Relaxed structures: Ba3Ti2SnO9

In Ba3Ti2SnO9 at 10 GPa, every Ti atom was replaced by Zr, Hf or Pb. Each began in the structure of Ba3Ti2SnO9, and the atoms and the lattice relaxed at 10 GPa within its symmetry.

Ba3Ti2SnO9 (Cmmm), at 10 GPa, relaxed in LDA (SIESTA):
{"group": "Cmmm", "cell": {"a": 5.561, "b": 16.683, "c": 3.947}, "sites": [["Ba", "2c", 0, 0.5, 0.5], ["Ba", "4j", 0, 0.1689, 0.5], ["O", "2d", 0, 0, 0.5], ["O", "4e", 0.25, 0.25, 0], ["O", "4j", 0, 0.3308, 0.5], ["O", "8p", 0.2414, 0.4133, 0], ["Sn", "2a", 0, 0, 0], ["Ti", "4i", 0, 0.3317, 0]]}

Ba3Zr2SnO9 (Cmmm), at 10 GPa, relaxed in r2SCAN (VASP):
{"group": "Cmmm", "cell": {"a": 5.8, "b": 17.397, "c": 4.119}, "sites": [["Ba", "2c", 0, 0.5, 0.5], ["Ba", "4j", 0, 0.1656, 0.5], ["O", "2d", 0, 0, 0.5], ["O", "4e", 0.25, 0.25, 0], ["O", "4j", 0, 0.3338, 0.5], ["O", "8p", 0.2473, 0.0824, 0], ["Sn", "2a", 0, 0, 0], ["Zr", "4i", 0, 0.3341, 0]]}

Ba3Zr2SnO9 (Cmmm), at 10 GPa, relaxed in PBE (VASP):
{"group": "Cmmm", "cell": {"a": 5.828, "b": 17.48, "c": 4.14}, "sites": [["Ba", "2c", 0, 0.5, 0.5], ["Ba", "4j", 0, 0.1657, 0.5], ["O", "2d", 0, 0, 0.5], ["O", "4e", 0.25, 0.25, 0], ["O", "4j", 0, 0.3335, 0.5], ["O", "8p", 0.2482, 0.0827, 0], ["Sn", "2a", 0, 0, 0], ["Zr", "4i", 0, 0.3339, 0]]}

Ba3Zr2SnO9 (Cmmm), at 10 GPa, relaxed in LDA (SIESTA):
{"group": "Cmmm", "cell": {"a": 5.746, "b": 17.234, "c": 4.082}, "sites": [["Ba", "2c", 0, 0.5, 0.5], ["Ba", "4j", 0, 0.1657, 0.5], ["O", "2d", 0, 0, 0.5], ["O", "4e", 0.25, 0.25, 0], ["O", "4j", 0, 0.3331, 0.5], ["O", "8p", 0.2487, 0.0829, 0], ["Sn", "2a", 0, 0, 0], ["Zr", "4i", 0, 0.3338, 0]]}

Ba3Hf2SnO9 (Cmmm), at 10 GPa, relaxed in r2SCAN (VASP):
{"group": "Cmmm", "cell": {"a": 5.766, "b": 17.297, "c": 4.091}, "sites": [["Ba", "2c", 0, 0.5, 0.5], ["Ba", "4j", 0, 0.166, 0.5], ["Hf", "4i", 0, 0.3336, 0], ["O", "2d", 0, 0, 0.5], ["O", "4e", 0.25, 0.25, 0], ["O", "4j", 0, 0.3333, 0.5], ["O", "8p", 0.2492, 0.0831, 0], ["Sn", "2a", 0, 0, 0]]}

Ba3Hf2SnO9 (Cmmm), at 10 GPa, relaxed in PBE (VASP):
{"group": "Cmmm", "cell": {"a": 5.801, "b": 17.4, "c": 4.118}, "sites": [["Ba", "2c", 0, 0.5, 0.5], ["Ba", "4j", 0, 0.166, 0.5], ["Hf", "4i", 0, 0.3335, 0], ["O", "2d", 0, 0, 0.5], ["O", "4e", 0.25, 0.25, 0], ["O", "4j", 0, 0.3331, 0.5], ["O", "8p", 0.2496, 0.0832, 0], ["Sn", "2a", 0, 0, 0]]}

Ba3Hf2SnO9 (Cmmm), at 10 GPa, relaxed in LDA (SIESTA):
{"group": "Cmmm", "cell": {"a": 5.718, "b": 17.154, "c": 4.059}, "sites": [["Ba", "2c", 0, 0.5, 0.5], ["Ba", "4j", 0, 0.1659, 0.5], ["Hf", "4i", 0, 0.3333, 0], ["O", "2d", 0, 0, 0.5], ["O", "4e", 0.25, 0.25, 0], ["O", "4j", 0, 0.3328, 0.5], ["O", "8p", 0.2497, 0.4165, 0], ["Sn", "2a", 0, 0, 0]]}

Ba3Pb2SnO9 (Cmmm), at 10 GPa, relaxed in r2SCAN (VASP):
{"group": "Cmmm", "cell": {"a": 5.87, "b": 17.621, "c": 4.151}, "sites": [["Ba", "2c", 0, 0.5, 0.5], ["Ba", "4j", 0, 0.1653, 0.5], ["O", "2d", 0, 0, 0.5], ["O", "4e", 0.25, 0.25, 0], ["O", "4j", 0, 0.3364, 0.5], ["O", "8p", 0.2428, 0.0808, 0], ["Pb", "4i", 0, 0.3353, 0], ["Sn", "2a", 0, 0, 0]]}

Ba3Pb2SnO9 (Cmmm), at 10 GPa, relaxed in PBE (VASP):
{"group": "Cmmm", "cell": {"a": 5.918, "b": 17.766, "c": 4.185}, "sites": [["Ba", "2c", 0, 0.5, 0.5], ["Ba", "4j", 0, 0.1649, 0.5], ["O", "2d", 0, 0, 0.5], ["O", "4e", 0.25, 0.25, 0], ["O", "4j", 0, 0.3373, 0.5], ["O", "8p", 0.2426, 0.0809, 0], ["Pb", "4i", 0, 0.3352, 0], ["Sn", "2a", 0, 0, 0]]}

Ba3Pb2SnO9 (Cmmm), at 10 GPa, relaxed in LDA (SIESTA):
{"group": "Cmmm", "cell": {"a": 5.841, "b": 17.538, "c": 4.132}, "sites": [["Ba", "2c", 0, 0.5, 0.5], ["Ba", "4j", 0, 0.1651, 0.5], ["O", "2d", 0, 0, 0.5], ["O", "4e", 0.25, 0.25, 0], ["O", "4j", 0, 0.3371, 0.5], ["O", "8p", 0.2425, 0.0809, 0], ["Pb", "4i", 0, 0.3353, 0], ["Sn", "2a", 0, 0, 0]]}
